Relaxed structures: CaSiO3

In CaSiO3, one Ca atom in 6 (site 2 of 2) was replaced by Cu, Y or Sb. All runs used one cell of 30 atoms, in which the atoms and the lattice relaxed.

CaSiO3 (C2/c), relaxed in r2SCAN+D3(BJ)-ATM:
{"group": "C2/c", "cell": {"a": 11.757, "b": 6.816, "c": 10.494, "beta": 111.21}, "sites": [["Ca", "4c", 0.25, 0.25, 0], ["Ca", "8f", 0.0865, 0.2416, 0.499], ["O", "4e", 0, 0.3573, 0.25], ["O", "8f", 0.0499, 0.0551, 0.8951], ["O", "8f", 0.1121, 0.3055, 0.7479], ["O", "8f", 0.1276, 0.4044, 0.0956], ["O", "8f", 0.2297, 0.3985, 0.3878], ["Si", "4e", 0, 0.1584, 0.75], ["Si", "8f", 0.1285, 0.4526, 0.2447]]}

Cu substituting for Ca (site 2 of 2) in CaSiO3 (C2/c), 1 in 6, spin-polarized, relaxed in r2SCAN (doubtful: the result may have an error that comes from the set-up or the analysis):
30
Lattice="5.9216 -3.4009 0.0126 5.9317 3.4183 -0.0375 -3.8441 -0.077 9.747" pbc="T T T"
Ca 4.84 -1.713 0.033
Ca 6.98 1.806 -0.01
Ca 8.899 -1.629 0.062
O 7.019 -0.584 0.856
O 10.836 -0.297 1.047
O 2.828 -0.679 1.072
Si 6.504 -0.285 2.346
O 4.994 -0.939 2.425
O 6.284 1.38 2.377
Si 4.967 2.382 2.448
Si 3.464 -0.324 2.497
O 3.668 1.346 2.452
O 7.353 -0.549 3.649
O 2.746 -0.589 3.886
O -0.901 -0.357 3.924
Ca 7.051 1.532 4.74
Ca 2.879 1.615 4.797
Cu 4.918 -2.638 5.449
O 5.15 0.892 5.823
O 8.978 0.274 5.872
O 0.836 0.712 5.938
O 4.395 -1.382 7.044
Si 4.593 0.304 7.171
Si 3.039 -2.342 7.302
O 1.705 -1.376 7.269
Si 1.485 0.274 7.339
O 3.02 0.88 7.289
O 5.209 0.534 8.623
O 3.131 -3.02 8.722
O 0.883 0.599 8.771

Cu substituting for Ca (site 2 of 2) in CaSiO3 (C2/c), 1 in 6, spin-polarized, relaxed in PBEsol (doubtful: the result may have an error that comes from the set-up or the analysis):
30
Lattice="5.908 -3.4001 0.0124 5.9195 3.4198 -0.0424 -3.84 -0.0847 9.7332" pbc="T T T"
Ca 4.828 -1.707 0.036
Ca 6.967 1.805 -0.017
Ca 8.885 -1.616 0.06
O 7.005 -0.585 0.832
O 2.824 -0.686 1.047
O 10.802 -0.28 1.036
Si 6.497 -0.283 2.333
O 4.984 -0.95 2.419
O 3.644 1.353 2.434
O 6.282 1.391 2.354
Si 4.953 2.388 2.441
Si 3.448 -0.326 2.485
O 7.355 -0.533 3.641
O 2.718 -0.578 3.878
O -0.893 -0.386 3.947
Ca 7.032 1.529 4.718
Ca 2.872 1.609 4.78
Cu 4.901 -2.668 5.474
O 8.949 0.268 5.85
O 5.147 0.882 5.8
O 0.838 0.725 5.915
O 4.396 -1.402 7.047
Si 4.59 0.298 7.158
Si 3.022 -2.353 7.299
O 1.68 -1.385 7.257
Si 1.474 0.275 7.329
O 3.014 0.886 7.275
O 5.199 0.524 8.622
O 3.106 -3.033 8.727
O 0.877 0.601 8.771

Cu substituting for Ca (site 2 of 2) in CaSiO3 (C2/c), 1 in 6, spin-polarized, relaxed in r2SCAN+D3(BJ)-ATM (doubtful: the result may have an error that comes from the set-up or the analysis):
30
Lattice="5.9001 -3.382 0.0081 5.9112 3.401 -0.0375 -3.8342 -0.0709 9.7324" pbc="T T T"
Ca 4.826 -1.698 0.026
Ca 6.949 1.794 -0.012
Ca 8.866 -1.621 0.059
O 6.993 -0.58 0.847
O 10.796 -0.293 1.035
O 2.814 -0.676 1.069
Si 6.484 -0.287 2.34
O 4.977 -0.944 2.42
O 6.266 1.376 2.375
Si 4.949 2.376 2.444
Si 3.451 -0.328 2.494
O 3.653 1.34 2.451
O 7.332 -0.552 3.64
O 2.742 -0.595 3.887
O -0.896 -0.343 3.916
Ca 7.025 1.522 4.732
Ca 2.877 1.604 4.791
Cu 4.893 -2.603 5.428
O 5.13 0.89 5.807
O 8.937 0.273 5.859
O 0.83 0.729 5.924
O 4.377 -1.373 7.032
Si 4.577 0.311 7.159
Si 3.02 -2.329 7.288
O 1.687 -1.363 7.253
Si 1.473 0.286 7.324
O 3.008 0.889 7.277
O 5.192 0.54 8.608
O 3.111 -3 8.71
O 0.876 0.607 8.757

Cu substituting for Ca (site 2 of 2) in CaSiO3 (C2/c), 1 in 6, spin-polarized, relaxed in HSE06 (doubtful: the result may have an error that comes from the set-up or the analysis):
30
Lattice="5.9462 -3.4238 0.0219 5.9498 3.43 -0.0318 -3.8455 -0.0788 9.7595" pbc="T T T"
Ca 4.849 -1.737 0.048
Ca 7.019 1.82 -0.004
Ca 8.931 -1.647 0.071
O 7.048 -0.602 0.884
O 2.848 -0.679 1.08
O 10.883 -0.32 1.062
O 5.006 -0.934 2.437
Si 6.521 -0.288 2.362
O 6.302 1.376 2.382
Si 3.478 -0.316 2.504
O 3.685 1.353 2.463
Si 4.989 2.38 2.452
O 7.357 -0.549 3.674
O 2.748 -0.577 3.884
O -0.892 -0.361 3.914
Ca 7.078 1.536 4.755
Ca 2.864 1.626 4.806
Cu 4.958 -2.677 5.458
O 3.087 -3.163 5.929
O 5.176 0.907 5.857
O 0.845 0.674 5.964
O 4.42 -1.383 7.043
Si 4.61 0.3 7.191
Si 3.077 -2.353 7.316
O 1.738 -1.397 7.294
O 3.035 0.868 7.306
Si 1.507 0.25 7.361
O 5.222 0.523 8.645
O 3.183 -3.034 8.733
O 0.896 0.581 8.784

Y substituting for Ca (site 2 of 2) in CaSiO3 (C2/c), 1 in 6, relaxed in r2SCAN:
30
Lattice="5.905 -3.4117 0.003 5.9168 3.432 0.0035 -3.8077 -0.0058 9.8104" pbc="T T T"
Ca 4.87 -1.788 0.006
Ca 2.956 1.691 0.009
O 7.045 -0.653 0.964
O 4.939 2.989 1.004
O 2.766 -0.619 1.119
Si 6.497 -0.335 2.426
O 4.943 -0.975 2.495
Si 3.407 -0.303 2.537
O 6.296 1.322 2.505
Si 4.98 2.352 2.457
O 3.649 1.352 2.579
O -0.861 -0.294 3.848
O 7.033 -0.755 3.886
O 2.931 -0.673 4.036
Y 5.031 -1.747 4.898
Ca 6.968 1.72 4.904
Ca 2.969 1.785 4.924
O 5.134 0.608 5.788
O 3.15 -2.995 5.88
O 0.789 0.705 6.015
Si 3.069 -2.329 7.337
O 1.731 -1.333 7.288
O 4.396 -1.303 7.296
Si 4.584 0.362 7.288
O 3.028 0.98 7.282
Si 1.496 0.319 7.405
O 5.19 0.743 8.705
O 3.088 -3.008 8.769
O 0.98 0.601 8.885
Ca 3.15 1.793 9.808

Y substituting for Ca (site 2 of 2) in CaSiO3 (C2/c), 1 in 6, relaxed in PBEsol:
30
Lattice="5.881 -3.397 0.0019 5.8927 3.4172 0.0023 -3.794 -0.006 9.8093" pbc="T T T"
Ca 4.858 -1.777 0.003
Ca 2.945 1.681 0.009
O 7.016 -0.66 0.952
O 4.917 2.981 0.988
O 2.754 -0.617 1.1
Si 6.48 -0.342 2.428
O 4.921 -0.993 2.504
Si 3.381 -0.307 2.535
O 6.29 1.325 2.503
Si 4.961 2.353 2.454
O 3.615 1.358 2.581
O 7.006 -0.754 3.903
O -0.853 -0.284 3.859
O 2.911 -0.674 4.046
Ca 1.038 -1.696 4.899
Y 5.002 -1.729 4.898
Ca 2.957 1.771 4.923
O 5.117 0.604 5.774
O 3.137 -2.984 5.858
O 0.782 0.712 6
Si 3.055 -2.331 7.331
O 1.704 -1.338 7.279
O 4.396 -1.309 7.291
Si 4.576 0.366 7.288
O 3.016 0.997 7.279
Si 1.48 0.324 7.403
O 5.172 0.738 8.723
O 3.071 -3.003 8.776
O 0.974 0.598 8.898
Ca 3.135 1.779 9.805

Y substituting for Ca (site 2 of 2) in CaSiO3 (C2/c), 1 in 6, relaxed in r2SCAN+D3(BJ)-ATM:
30
Lattice="5.88 -3.399 0.0027 5.89 3.4163 0.0038 -3.791 -0.0039 9.7973" pbc="T T T"
Ca 4.853 -1.775 0.008
Ca 2.943 1.686 0.009
O 7.012 -0.651 0.957
O 4.917 2.981 1.001
O 2.752 -0.623 1.113
Si 6.475 -0.336 2.422
O 4.922 -0.977 2.493
Si 3.387 -0.306 2.531
O 6.273 1.319 2.501
Si 4.957 2.346 2.453
O 3.625 1.348 2.569
O -0.861 -0.293 3.847
O 7.008 -0.752 3.882
O 2.916 -0.669 4.033
Y 5.006 -1.737 4.891
Ca 6.937 1.711 4.898
Ca 2.96 1.772 4.916
O 5.112 0.607 5.778
O 3.133 -2.987 5.871
O 0.785 0.702 6.005
Si 3.055 -2.325 7.329
O 1.718 -1.331 7.281
O 4.382 -1.301 7.286
Si 4.57 0.362 7.279
O 3.016 0.982 7.275
Si 1.486 0.32 7.396
O 5.174 0.738 8.697
O 3.076 -2.999 8.761
O 0.974 0.602 8.877
Ca 3.132 1.779 9.794

Y substituting for Ca (site 2 of 2) in CaSiO3 (C2/c), 1 in 6, relaxed in HSE06:
30
Lattice="5.928 -3.4216 0.0045 5.9429 3.4473 0.0047 -3.8213 -0.0081 9.8179" pbc="T T T"
Ca 2.966 1.686 0.014
O 7.082 -0.655 0.983
O 4.961 2.987 1.011
O 2.777 -0.602 1.136
Si 6.516 -0.334 2.433
O 4.964 -0.971 2.495
Si 3.433 -0.297 2.547
O 6.317 1.322 2.515
Si 5.006 2.355 2.465
O 3.679 1.356 2.604
O -0.85 -0.289 3.842
O 7.047 -0.761 3.89
O 2.951 -0.687 4.034
Y 5.058 -1.759 4.903
Ca 1.052 -1.713 4.904
Ca 2.972 1.805 4.931
O 5.157 0.61 5.801
O 3.177 -2.999 5.887
O 0.792 0.71 6.025
Si 3.085 -2.325 7.338
O 1.748 -1.333 7.28
O 4.409 -1.301 7.301
Si 4.594 0.362 7.291
O 3.038 0.976 7.28
Si 1.507 0.317 7.406
O 5.201 0.757 8.701
O 3.1 -3.009 8.766
O 0.982 0.594 8.881
Ca 1.059 -1.819 9.819
Ca 3.177 1.816 9.819

Sb substituting for Ca (site 2 of 2) in CaSiO3 (C2/c), 1 in 6, spin-polarized, relaxed in r2SCAN:
30
Lattice="5.7945 -3.5464 -0.0019 5.7627 3.4912 -0.0994 -3.8102 -0.1222 9.9902" pbc="T T T"
Ca 4.703 -1.82 0.046
Ca 2.841 1.707 -0.023
O 6.825 -0.729 0.841
O 10.503 -0.357 0.988
O 2.796 -0.738 1.116
O 6.145 1.386 2.208
Si 6.415 -0.259 2.309
Si 4.84 2.37 2.333
O 3.553 1.35 2.437
O 4.9 -0.916 2.608
Si 3.335 -0.31 2.555
O 7.353 -0.423 3.575
O 4.927 3.028 3.815
O 2.55 -0.503 3.924
Sb 5.265 -2.243 4.94
Ca 6.927 1.458 4.922
Ca 2.971 1.785 4.869
O 4.994 0.626 5.911
O 8.547 0.158 6.101
O 0.267 0.081 6.357
O 2.726 0.74 7.129
Si 4.329 0.222 7.302
O 4.22 -1.438 7.505
Si 2.966 -2.54 7.563
Si 1.3 0.042 7.591
O 1.621 -1.568 7.701
O 4.846 0.744 8.721
O -2.7 0.266 8.965
O 0.898 0.578 9.034
Ca 2.996 1.711 9.845

Sb substituting for Ca (site 2 of 2) in CaSiO3 (C2/c), 1 in 6, spin-polarized, relaxed in PBEsol:
30
Lattice="5.7799 -3.5243 0.0028 5.7553 3.4813 -0.0936 -3.7942 -0.1242 9.9741" pbc="T T T"
Ca 4.691 -1.804 0.041
Ca 2.834 1.662 -0.007
O 6.815 -0.741 0.845
O 10.474 -0.339 0.972
O 2.797 -0.732 1.103
O 6.145 1.392 2.202
Si 6.407 -0.26 2.319
Si 4.831 2.382 2.332
O 3.534 1.357 2.439
O 4.89 -0.93 2.63
Si 3.322 -0.31 2.559
O 7.336 -0.415 3.604
O 4.913 3.038 3.819
O 2.536 -0.498 3.935
Sb 5.227 -2.17 4.948
Ca 6.92 1.469 4.931
Ca 2.972 1.784 4.859
O 5.005 0.597 5.883
O 8.557 0.171 6.078
O 0.26 0.082 6.345
O 2.73 0.752 7.101
Si 4.335 0.233 7.295
O 4.244 -1.433 7.522
Si 2.978 -2.534 7.554
Si 1.301 0.051 7.577
O 1.619 -1.57 7.689
O 4.844 0.783 8.712
O -2.679 0.245 8.958
O 0.915 0.578 9.036
Ca 3.003 1.699 9.841

Sb substituting for Ca (site 2 of 2) in CaSiO3 (C2/c), 1 in 6, spin-polarized, relaxed in r2SCAN+D3(BJ)-ATM:
30
Lattice="5.7628 -3.5324 -0.0022 5.7294 3.4746 -0.0993 -3.7891 -0.1204 9.9787" pbc="T T T"
Ca 4.681 -1.806 0.044
Ca 2.827 1.702 -0.023
O 6.789 -0.72 0.834
O 10.44 -0.353 0.982
O 2.779 -0.744 1.114
O 6.117 1.387 2.208
Si 6.388 -0.256 2.306
Si 4.811 2.368 2.332
O 3.528 1.345 2.432
O 4.878 -0.918 2.61
Si 3.313 -0.313 2.552
O 7.329 -0.419 3.568
O 4.899 3.025 3.811
O 2.534 -0.503 3.924
Sb 5.229 -2.216 4.937
Ca 6.89 1.452 4.917
Ca 2.955 1.771 4.865
O 4.967 0.618 5.898
O 8.502 0.144 6.093
O 0.247 0.08 6.354
O 2.705 0.739 7.12
Si 4.306 0.222 7.293
O 4.203 -1.437 7.497
Si 2.95 -2.538 7.554
Si 1.282 0.04 7.581
O 1.604 -1.569 7.685
O 4.822 0.743 8.71
O -2.688 0.261 8.96
O 0.887 0.567 9.027
Ca 2.975 1.695 9.836

Sb substituting for Ca (site 2 of 2) in CaSiO3 (C2/c), 1 in 6, spin-polarized, relaxed in HSE06:
30
Lattice="5.8281 -3.55 0.0009 5.8034 3.5069 -0.0961 -3.8297 -0.1258 9.9932" pbc="T T T"
Ca 2.86 1.727 -0.03
Ca 4.721 -1.829 0.052
O 6.856 -0.754 0.862
O 10.561 -0.353 0.999
O 2.83 -0.738 1.12
O 6.175 1.385 2.194
Si 6.441 -0.261 2.319
Si 4.871 2.369 2.334
O 3.582 1.355 2.447
O 4.925 -0.909 2.622
Si 3.361 -0.305 2.56
O 7.371 -0.415 3.593
O 4.964 3.031 3.813
O 2.572 -0.503 3.922
Sb 5.306 -2.263 4.932
Ca 6.973 1.469 4.93
Ca 2.99 1.804 4.877
O 5.03 0.635 5.929
O 8.595 0.184 6.11
O 0.321 0.093 6.339
O 2.758 0.745 7.14
Si 4.358 0.222 7.311
O 4.241 -1.437 7.502
Si 2.985 -2.532 7.567
Si 1.329 0.054 7.593
O 1.644 -1.556 7.725
O 4.871 0.733 8.734
O -2.702 0.269 8.96
O 0.908 0.606 9.019
Ca 3.036 1.738 9.852
